Relaxed structures: Cd2Zn3O5

In Cd2Zn3O5, one O atom in 15 (site 2 of 5) was replaced by N, S or Cl. All runs used one cell of 30 atoms, in which the atoms and the lattice relaxed.

Cd2Zn3O5 (Cm), relaxed in PBE (VASP):
{"group": "Cm", "cell": {"a": 11.402, "b": 3.391, "c": 8.377, "beta": 119.88}, "sites": [["Cd", "2a", 0.0111, 0, 0.0216], ["Cd", "2a", 0.3959, 0, 0.5863], ["O", "2a", 0.1131, 0.5, 0.6591], ["O", "2a", 0.2157, 0, 0.0476], ["O", "2a", 0.2731, 0.5, 0.41], ["O", "2a", 0.3919, 0, 0.8465], ["O", "2a", 0.499, 0.5, 0.2798], ["Zn", "2a", 0.0971, 0.5, 0.4087], ["Zn", "2a", 0.2034, 0, 0.7995], ["Zn", "2a", 0.2999, 0.5, 0.1907]]}

N substituting for O (site 2 of 5) in Cd2Zn3O5 (Cm), 1 in 15, spin-polarized, relaxed in PBE (VASP):
30
Lattice="-5.724 -5.0444 0.0074 -5.724 5.0444 0.0074 4.1725 0 -7.3045" pbc="T T T"
Cd -1.506 -1.688 -7.117
Cd -7.23 0.007 -7.109
Cd -1.517 1.681 -7.149
O 0.728 -1.678 -6.977
O -4.996 -0.004 -6.97
O 0.711 1.681 -6.944
Zn -4.648 -1.672 -5.897
Zn 1.076 -0.009 -5.905
Zn -4.648 1.681 -5.89
O -2.756 -1.672 -5.258
O 2.968 -0.009 -5.265
O -2.709 1.681 -5.271
N -5.893 1.681 -4.365
Zn -2.133 -3.363 -4.316
O -5.856 -1.641 -4.278
Zn -2.148 -0.001 -4.312
O -0.132 -0.041 -4.285
Zn -2.148 3.363 -4.312
Cd -5.201 -3.363 -3.001
Cd -5.175 0.063 -2.992
Cd -5.175 3.3 -2.992
O -3.03 -3.363 -2.498
O -2.997 0.004 -2.486
O -2.997 3.359 -2.486
Zn -2.55 -1.686 -1.471
Zn -8.274 0.004 -1.464
Zn -2.55 1.681 -1.442
O -6.321 -3.363 -1.107
O -6.321 -0.014 -1.111
O -6.321 3.377 -1.111

S substituting for O (site 2 of 5) in Cd2Zn3O5 (Cm), 1 in 15, relaxed in PBE (VASP):
30
Lattice="-5.8036 -5.1276 0.068 -5.8036 5.1276 0.068 4.3076 0 -7.3279" pbc="T T T"
Cd -1.391 1.709 -7.16
Cd -1.455 -1.741 -7.003
O 0.801 -1.687 -7.024
O -5.003 -0.022 -6.956
O 0.821 1.709 -6.96
Cd -7.259 0.032 -6.935
Zn -4.468 1.709 -6.058
Zn 1.108 -0.021 -5.917
Zn -4.696 -1.689 -5.849
O 3 -0.033 -5.274
O -2.634 1.709 -5.299
O -2.803 -1.677 -5.206
Zn -2.426 -3.418 -4.263
Zn -2.126 0.015 -4.303
O -0.109 0.037 -4.304
S -5.921 1.709 -4.257
Zn -2.126 3.404 -4.303
O -5.913 -1.746 -4.236
Cd -5.313 -3.418 -2.887
Cd -5.151 -0.169 -2.819
Cd -5.151 3.588 -2.819
O -2.955 0.004 -2.463
O -2.955 3.415 -2.463
O -3.104 -3.418 -2.397
Zn -2.525 -1.694 -1.452
Zn -8.329 -0.015 -1.384
Zn -2.555 1.709 -1.419
O -6.406 -3.418 -0.982
O -6.381 -0.051 -0.989
O -6.381 3.469 -0.989

Cl substituting for O (site 2 of 5) in Cd2Zn3O5 (Cm), 1 in 15, relaxed in PBE (VASP):
30
Lattice="-5.8205 -5.1282 0.0442 -5.8205 5.1282 0.0442 4.2896 0 -7.3629" pbc="T T T"
Cd -1.402 1.709 -7.191
Cd -1.506 -1.731 -7.11
Cd -7.327 0.021 -7.066
O 0.769 -1.707 -7.047
O -5.052 -0.002 -7.003
O 0.81 1.709 -6.989
Zn -4.413 1.709 -6.231
Zn 1.098 -0.028 -5.962
Zn -4.722 -1.681 -5.917
O -2.808 -1.687 -5.263
O 3.012 -0.022 -5.307
O -2.676 1.709 -5.312
Zn -2.613 -3.419 -4.333
O -5.943 -1.699 -4.298
Zn -2.146 0.004 -4.338
O -0.122 -0.01 -4.342
Cl -5.949 1.709 -4.272
Zn -2.146 3.414 -4.338
Cd -5.375 -3.419 -2.961
Cd -5.136 -0.295 -2.776
Cd -5.136 3.714 -2.776
O -2.97 0.005 -2.49
O -2.97 3.414 -2.49
O -3.128 -3.419 -2.437
Zn -2.548 -1.706 -1.475
Zn -8.369 -0.004 -1.431
Zn -2.572 1.709 -1.43
O -6.435 -3.419 -1.036
O -6.422 -0.01 -1.032
O -6.422 3.429 -1.032
